Relaxed structures: Cu3In

In Cu3In, one In atom in 6 was replaced by Mg, Sn or Hg. All runs used one cell of 24 atoms, in which the atoms and the lattice relaxed.

Cu3In (P63/mmc), relaxed in SG4 (VASP):
{"group": "P6_3/mmc", "cell": {"a": 5.422, "c": 4.307}, "sites": [["Cu", "6h", 0.1571, 0.3143, 0.25], ["In", "2d", "1/3", "2/3", 0.75]]}

Mg substituting for In in Cu3In (P63/mmc), 1 in 6, relaxed in r2SCAN (VASP):
{"group": "R32", "cell": {"a": 9.399, "c": 12.923}, "sites": [["Cu", "9d", 0, 0.822, 0], ["Cu", "9e", 0, 0.5145, 0.5], ["Cu", "18f", 0.0006, 0.8252, 0.3342], ["Cu", "18f", 0.004, 0.5103, 0.1674], ["In", "6c", 0, 0, 0.1667], ["In", "9d", 0, 0.3344, 0], ["Mg", "3b", 0, 0, 0.5]]}

Mg substituting for In in Cu3In (P63/mmc), 1 in 6, relaxed in PBEsol (VASP):
{"group": "R32", "cell": {"a": 9.345, "c": 12.857}, "sites": [["Cu", "9d", 0, 0.8238, 0], ["Cu", "9e", 0, 0.5133, 0.5], ["Cu", "18f", 0.0001, 0.8246, 0.334], ["Cu", "18f", 0.0034, 0.5099, 0.1675], ["In", "6c", 0, 0, 0.1672], ["In", "9d", 0, 0.3348, 0], ["Mg", "3b", 0, 0, 0.5]]}

Mg substituting for In in Cu3In (P63/mmc), 1 in 6, relaxed in SG4 (VASP):
{"group": "R32", "cell": {"a": 9.351, "c": 12.888}, "sites": [["Cu", "9d", 0, 0.5127, 0], ["Cu", "9e", 0, 0.8241, 0.5], ["Cu", "18f", 0.0001, 0.8248, 0.8339], ["Cu", "18f", 0.0031, 0.5096, 0.6675], ["In", "6c", 0, 0, 0.3328], ["In", "9e", 0, 0.3348, 0.5], ["Mg", "3a", 0, 0, 0]]}

Sn substituting for In in Cu3In (P63/mmc), 1 in 6, relaxed in r2SCAN (VASP):
{"group": "R32", "cell": {"a": 9.449, "c": 12.944}, "sites": [["Cu", "9d", 0, 0.8179, 0], ["Cu", "9e", 0, 0.5069, 0.5], ["Cu", "18f", 0.0009, 0.5126, 0.8339], ["Cu", "18f", 0.0018, 0.8265, 0.3329], ["In", "6c", 0, 0, 0.1638], ["In", "9d", 0, 0.332, 0], ["Sn", "3b", 0, 0, 0.5]]}

Sn substituting for In in Cu3In (P63/mmc), 1 in 6, relaxed in PBEsol (VASP):
{"group": "R32", "cell": {"a": 9.396, "c": 12.882}, "sites": [["Cu", "9d", 0, 0.8203, 0], ["Cu", "9e", 0, 0.5079, 0.5], ["Cu", "18f", 0.0005, 0.5111, 0.8336], ["Cu", "18f", 0.0011, 0.8254, 0.333], ["In", "6c", 0, 0, 0.1649], ["In", "9d", 0, 0.3323, 0], ["Sn", "3b", 0, 0, 0.5]]}

Sn substituting for In in Cu3In (P63/mmc), 1 in 6, relaxed in SG4 (VASP):
{"group": "R32", "cell": {"a": 9.39, "c": 12.903}, "sites": [["Cu", "9d", 0, 0.8203, 0], ["Cu", "9e", 0, 0.5074, 0.5], ["Cu", "18f", 0.0004, 0.5107, 0.8336], ["Cu", "18f", 0.0012, 0.826, 0.3329], ["In", "6c", 0, 0, 0.1647], ["In", "9d", 0, 0.3323, 0], ["Sn", "3b", 0, 0, 0.5]]}

Hg substituting for In in Cu3In (P63/mmc), 1 in 6, relaxed in r2SCAN (VASP):
{"group": "R32", "cell": {"a": 9.445, "c": 12.936}, "sites": [["Cu", "9d", 0, 0.8267, 0], ["Cu", "9e", 0, 0.513, 0.5], ["Cu", "18f", 0, 0.5087, 0.1672], ["Cu", "18f", 0.0011, 0.8208, 0.6671], ["Hg", "3b", 0, 0, 0.5], ["In", "6c", 0, 0, 0.1683], ["In", "9d", 0, 0.3341, 0]]}

Hg substituting for In in Cu3In (P63/mmc), 1 in 6, relaxed in PBEsol (VASP):
{"group": "R32", "cell": {"a": 9.387, "c": 12.873}, "sites": [["Cu", "9d", 0, 0.5121, 0], ["Cu", "9e", 0, 0.8242, 0.5], ["Cu", "18f", 0.0001, 0.8226, 0.1671], ["Cu", "18f", 0.0001, 0.5087, 0.6669], ["Hg", "3a", 0, 0, 0], ["In", "6c", 0, 0, 0.3331], ["In", "9e", 0, 0.3335, 0.5]]}

Hg substituting for In in Cu3In (P63/mmc), 1 in 6, relaxed in SG4 (VASP):
{"group": "R32", "cell": {"a": 9.382, "c": 12.897}, "sites": [["Cu", "9d", 0, 0.5116, 0], ["Cu", "9e", 0, 0.8241, 0.5], ["Cu", "18f", 0, 0.8233, 0.8329], ["Cu", "18f", 0.0002, 0.5084, 0.6668], ["Hg", "3a", 0, 0, 0], ["In", "6c", 0, 0, 0.3334], ["In", "9e", 0, 0.3334, 0.5]]}
